Trigonal Hg2Zn3S4Te from first principles

This crystal was built from Mg2Zn3S4Te (R3m; itself made from ZnS by substitution) by replacing Mg by Hg.

Method
r2SCAN: meta-GGA DFT (VASP), gave the structure
PBEsol: plane-wave DFT (VASP), relaxed for itself
PET-OMAD-S: machine-learned potential, relaxed for itself

Computing times, on virtual CPUs of a shared Intel Xeon server
Method | k-points | One run
r2SCAN (VASP) | 7×7×7 | 2.8 min on 8 CPUs
PBEsol (VASP) | 7×7×7 | 6.4 min on 1 CPU
TASK (VASP) | 7×7×7 | 16 min on 2 CPUs
M08-SO (VASP) | 4×4×4 | 16 min on 16 CPUs
HSE06 (VASP) | 4×4×4 | 16 min on 16 CPUs
PET-OMAD-S | n/a | under 1 s on 1 CPU
One run is the wall time to compute the 10-atom cell from scratch, at fixed geometry with those k-points, plus any analysis of its bands, orbitals and charges, which differs between methods.

The formation energy's elemental references include the S8 molecule. Optical values are for the mean permittivity over polarisations, from direct transitions, broadened by 0.1 eV or more, and lack excitons, local fields and phonons. They have a k-mesh of their own (10×10×10), which can leave them a few per cent off. In tests on transparent crystals, the index at 589 nm was typically 11% too high in PBEsol and 6% too high in r2SCAN.

Structure
The crystal is trigonal (R3m). Its primitive cell in fractional coordinates:
a, b, c = 4.019, 4.019, 17.054 Å; α, β, γ = 96.77°, 90°, 120°
Hg 0.7406 0.4812 0.2219
Hg 0.9891 0.9783 0.9674
S 0.0945 0.1891 0.2836
S 0.4871 0.9742 0.4613
S 0.2137 0.4273 0.641
S 0.9397 0.8795 0.8192
Zn 0.1402 0.2805 0.4207
Zn 0.533 0.0661 0.5991
Zn 0.2596 0.5192 0.7788
Te 0.6856 0.3713 0.0569

Stability
At 0 K, PBEsol finds a vibration that is very soft or unstable.

Properties
Formation energy (eV/atom): r2SCAN gives −0.559, PBEsol gives −0.453, PET-OMAD-S gives −0.474
Volume per atom (Å³): r2SCAN gives 23.63, PBEsol gives 23.13, PET-OMAD-S gives 22.96
Reflectance at 589 nm (%): r2SCAN gives 23.7, PBEsol gives 26.4
Refractive index at 589 nm: r2SCAN gives 2.83, PBEsol gives 3.03

It has no band gap in r2SCAN. M08-SO typically makes a semiconductor's gap 1.7 eV too wide. The hybrid M08-SO in the program VASP disagrees on the band gap, giving 1.41 eV. mBJ in the program VASP has no result, as it failed a test of convergence.